Relaxed structures: LaAu2Si2

In LaAu2Si2, every La atom was replaced by Ca, Sr, Y or Ba. Each began in the structure of LaAu2Si2, and the atoms and the lattice relaxed within its symmetry.

LaAu2Si2 (I4/mmm), relaxed in vdW-DF-cx (VASP):
{"group": "I4/mmm", "cell": {"a": 4.337, "c": 10.223}, "sites": [["Au", "4d", 0, 0.5, 0.25], ["La", "2a", 0, 0, 0], ["Si", "4e", 0, 0, 0.3849]]}

LaAu2Si2 (I4/mmm), relaxed in optPBE-vdW (VASP):
{"group": "I4/mmm", "cell": {"a": 4.42, "c": 10.307}, "sites": [["Au", "4d", 0, 0.5, 0.25], ["La", "2a", 0, 0, 0], ["Si", "4e", 0, 0, 0.3853]]}

LaAu2Si2 (I4/mmm), relaxed in r2SCAN+SOC (our DFT code):
{"group": "I4/mmm", "cell": {"a": 4.371, "c": 10.196}, "sites": [["Au", "4d", 0, 0.5, 0.25], ["La", "2a", 0, 0, 0], ["Si", "4e", 0, 0, 0.3839]]}

LaAu2Si2 (I4/mmm), relaxed in HISS+SOC (our DFT code):
{"group": "I4/mmm", "cell": {"a": 4.329, "c": 10.259}, "sites": [["Au", "4d", 0, 0.5, 0.25], ["La", "2a", 0, 0, 0], ["Si", "4e", 0, 0, 0.3852]]}

LaAu2Si2 (I4/mmm), relaxed in vdW-DF2 (SIESTA):
{"group": "I4/mmm", "cell": {"a": 4.599, "c": 10.409}, "sites": [["Au", "4d", 0, 0.5, 0.25], ["La", "2a", 0, 0, 0], ["Si", "4e", 0, 0, 0.3855]]}

CaAu2Si2 (I4/mmm), relaxed in optPBE-vdW (VASP):
{"group": "I4/mmm", "cell": {"a": 4.401, "c": 10.078}, "sites": [["Au", "4d", 0, 0.5, 0.25], ["Ca", "2a", 0, 0, 0], ["Si", "4e", 0, 0, 0.385]]}

SrAu2Si2 (I4/mmm), relaxed in optPBE-vdW (VASP):
{"group": "I4/mmm", "cell": {"a": 4.501, "c": 10.155}, "sites": [["Au", "4d", 0, 0.5, 0.25], ["Si", "4e", 0, 0, 0.3827], ["Sr", "2a", 0, 0, 0]]}

SrAu2Si2 (I4/mmm), relaxed in r2SCAN+SOC (our DFT code):
{"group": "I4/mmm", "cell": {"a": 4.417, "c": 10.107}, "sites": [["Au", "4d", 0, 0.5, 0.25], ["Si", "4e", 0, 0, 0.382], ["Sr", "2a", 0, 0, 0]]}

SrAu2Si2 (I4/mmm), relaxed in HSE06 (our DFT code):
{"group": "I4/mmm", "cell": {"a": 4.414, "c": 10.171}, "sites": [["Au", "4d", 0, 0.5, 0.25], ["Si", "4e", 0, 0, 0.3843], ["Sr", "2a", 0, 0, 0]]}

YAu2Si2 (I4/mmm), relaxed in optPBE-vdW (VASP):
{"group": "I4/mmm", "cell": {"a": 4.298, "c": 10.247}, "sites": [["Au", "4d", 0, 0.5, 0.25], ["Si", "4e", 0, 0, 0.388], ["Y", "2a", 0, 0, 0]]}

BaAu2Si2 (I4/mmm), relaxed in PBEsol (our DFT code):
{"group": "I4/mmm", "cell": {"a": 4.497, "c": 10.191}, "sites": [["Au", "4d", 0, 0.5, 0.25], ["Ba", "2a", 0, 0, 0], ["Si", "4e", 0, 0, 0.3789]]}

BaAu2Si2 (I4/mmm), relaxed in vdW-DF-cx (VASP):
{"group": "I4/mmm", "cell": {"a": 4.519, "c": 10.186}, "sites": [["Au", "4d", 0, 0.5, 0.25], ["Ba", "2a", 0, 0, 0], ["Si", "4e", 0, 0, 0.3794]]}

BaAu2Si2 (I4/mmm), relaxed in optPBE-vdW (VASP):
{"group": "I4/mmm", "cell": {"a": 4.628, "c": 10.271}, "sites": [["Au", "4d", 0, 0.5, 0.25], ["Ba", "2a", 0, 0, 0], ["Si", "4e", 0, 0, 0.3799]]}

BaAu2Si2 (I4/mmm), relaxed in r2SCAN+SOC (our DFT code):
{"group": "I4/mmm", "cell": {"a": 4.543, "c": 10.249}, "sites": [["Au", "4d", 0, 0.5, 0.25], ["Ba", "2a", 0, 0, 0], ["Si", "4e", 0, 0, 0.3782]]}

BaAu2Si2 (I4/mmm), relaxed in HISS+SOC (our DFT code):
{"group": "I4/mmm", "cell": {"a": 4.517, "c": 10.222}, "sites": [["Au", "4d", 0, 0.5, 0.25], ["Ba", "2a", 0, 0, 0], ["Si", "4e", 0, 0, 0.3811]]}

BaAu2Si2 (I4/mmm), relaxed in HSE06 (our DFT code):
{"group": "I4/mmm", "cell": {"a": 4.545, "c": 10.238}, "sites": [["Au", "4d", 0, 0.5, 0.25], ["Ba", "2a", 0, 0, 0], ["Si", "4e", 0, 0, 0.3815]]}

BaAu2Si2 (I4/mmm), relaxed in vdW-DF2 (SIESTA):
{"group": "I4/mmm", "cell": {"a": 4.835, "c": 10.402}, "sites": [["Au", "4d", 0, 0.5, 0.25], ["Ba", "2a", 0, 0, 0], ["Si", "4e", 0, 0, 0.3816]]}

SrAu2Si2 (I4/mmm), held on the lattice of LaAu2Si2, relaxed in r2SCAN (our DFT code):
{"group": "I4/mmm", "cell": {"a": 4.371, "c": 10.249}, "sites": [["Au", "4d", 0, 0.5, 0.25], ["Si", "4e", 0, 0, 0.3841], ["Sr", "2a", 0, 0, 0]]}

SrAu2Si2 (I4/mmm), held on the lattice of LaAu2Si2, relaxed in PBEsol (our DFT code):
{"group": "I4/mmm", "cell": {"a": 4.32, "c": 10.215}, "sites": [["Au", "4d", 0, 0.5, 0.25], ["Si", "4e", 0, 0, 0.384], ["Sr", "2a", 0, 0, 0]]}

SrAu2Si2 (I4/mmm), held on the lattice of LaAu2Si2, relaxed in optPBE-vdW (VASP):
{"group": "I4/mmm", "cell": {"a": 4.42, "c": 10.307}, "sites": [["Au", "4d", 0, 0.5, 0.25], ["Si", "4e", 0, 0, 0.3848], ["Sr", "2a", 0, 0, 0]]}

SrAu2Si2 (I4/mmm), held on the lattice of LaAu2Si2, relaxed in r2SCAN+SOC (our DFT code):
{"group": "I4/mmm", "cell": {"a": 4.371, "c": 10.196}, "sites": [["Au", "4d", 0, 0.5, 0.25], ["Si", "4e", 0, 0, 0.3832], ["Sr", "2a", 0, 0, 0]]}

SrAu2Si2 (I4/mmm), held on the lattice of LaAu2Si2, relaxed in HSE06 (our DFT code):
{"group": "I4/mmm", "cell": {"a": 4.342, "c": 10.317}, "sites": [["Au", "4d", 0, 0.5, 0.25], ["Si", "4e", 0, 0, 0.3861], ["Sr", "2a", 0, 0, 0]]}
